Relaxed structures: Mg2SiO4

The crystal structure of Mg2SiO4 was changed from Pnma to P-3m1, Pbam or Fd-3m. The composition was held, and the atoms and the lattice relaxed within each structure's symmetry.

Mg2SiO4 (Pbam), relaxed in PBEsol (VASP):
{"group": "Pbam", "cell": {"a": 5.005, "b": 8.78, "c": 2.815}, "sites": [["Mg", "4h", 0.0653, 0.3164, 0.5], ["O", "4g", 0.1374, 0.8158, 0], ["O", "4h", 0.2259, 0.0497, 0.5], ["Si", "2a", 0, 0, 0]]}
